Trigonal GaFeCSe from first principles

This crystal was built from GaAlCSe (R3m; itself made from GaAs by substitution) by replacing Al by Fe.

Method
rev-vdW-DF2: plane-wave DFT (VASP), gave the structure

Computing times, on virtual CPUs of a shared server
Method | k-points | One run
rev-vdW-DF2 (VASP) | 13×13×13 | 3.3 min on 16 CPUs
One run is the wall time to compute the 4-atom cell from scratch, at fixed geometry with those k-points, plus any analysis of its bands, orbitals and charges, which differs between methods.

The density of states is a broadened average over interpolated bands, and can be 20% or more from the value at the Fermi level itself. The formation energy's elemental references include diamond-cubic C. The Fermi velocity is from interpolated bands, which at times puts it 10 to 20% too low. Bulk GaFeCSe was computed with parallel spins. At its relaxed geometry under rev-vdW-DF2, one antiparallel start ends about 30 meV per magnetic atom lower, so the moment, gap and stability given are not the ground state's.

Structure
data_GaFeCSe
_symmetry_space_group_name_H-M 'R3m'
_symmetry_Int_Tables_number 160
_cell_length_a 3.405
_cell_length_b 3.405
_cell_length_c 18.469
_cell_angle_alpha 90
_cell_angle_beta 90
_cell_angle_gamma 120
loop_
_atom_site_label
_atom_site_fract_x
_atom_site_fract_y
_atom_site_fract_z
C1 0 0 0.1248
Fe1 0 0 0.0236
Ga1 0 0 0.4745
Se1 0 0 0.6271

Properties
Property | rev-vdW-DF2
Formation energy (eV/atom) | 0.310
Spin moment per atom (μB) | 0.13
Volume per atom (Å³) | 15.45
Density of states at E_F (states/eV per atom) | 0.92
Mean Fermi velocity (10⁵ m/s) | 2.3

It has no band gap in rev-vdW-DF2, and the states at the Fermi level are mainly Fe d. Local-orbital LDA in the program CP2K has no result, as it didn't converge within the allowed steps.

Stability
In rev-vdW-DF2 it is unstable against its elements.